Monoclinic Cs2BaSn2S4 from first principles

The starting structure is a calculated one from the Alexandria database (agm004559136).

HSE06: hybrid DFT, gave the structure
r2SCAN: meta-GGA DFT, relaxed for itself
r2SCAN+SOC: meta-GGA DFT, at the HSE06 geometry
PET-OMAD-S: machine-learned potential, relaxed for itself

Computing times, on virtual CPUs of a shared Intel Xeon server
Method | k-points | One run
HSE06 | 6×3×6 | 1.9 min on 4 CPUs
r2SCAN | 6×3×6 | 1.7 min on 2 CPUs
r2SCAN+SOC | 6×3×6 | 2.8 min on 2 CPUs
HISS | 4×2×4 | 2 min on 2 CPUs
PET-OMAD-S | n/a | under 1 s on 1 CPU
One run is the wall time to compute the 9-atom cell from scratch, at fixed geometry with those k-points, plus any analysis of its bands, orbitals and charges, which differs between methods. Semilocal runs correct the energies, forces and stresses of HISS for a coarse k-mesh, and a single run's time leaves them out.

The formation energy's elemental references include the S8 molecule.

data_Cs2BaSn2S4
_symmetry_space_group_name_H-M 'C2/m'
_symmetry_Int_Tables_number 12
_cell_length_a 18.545
_cell_length_b 4.213
_cell_length_c 8.88
_cell_angle_alpha 90
_cell_angle_beta 117.25
_cell_angle_gamma 90
loop_
_atom_site_label
_atom_site_fract_x
_atom_site_fract_y
_atom_site_fract_z
S1 0.1847 0 0.2277
S2 0.4463 0 0.1949
Sn1 0.6927 0 0.0479
Cs1 0.1208 0 0.5456
Ba1 0 0 0

Band gap (eV): HSE06 gives 1.37, r2SCAN gives 1.12, r2SCAN+SOC gives 1.09
Formation energy (eV/atom): HSE06 gives −1.172, r2SCAN gives −1.284, PET-OMAD-S gives −1.115
Volume per atom (Å³): HSE06 gives 34.26, r2SCAN gives 33.87, PET-OMAD-S gives 32.40
Harmonic-mean electron mass (m_e): r2SCAN gives 0.424, r2SCAN+SOC gives 0.437
Harmonic-mean hole mass (m_e): r2SCAN gives 0.64, r2SCAN+SOC gives 0.64
Highest TO phonon at Γ (cm⁻¹): PET-OMAD-S gives 280

In HSE06 the gap is indirect.

At 0 K, PBEsol in a DFT program finds no imaginary vibration at the zone centre, though PET-OMAD-S finds almost no stiffness against one strain.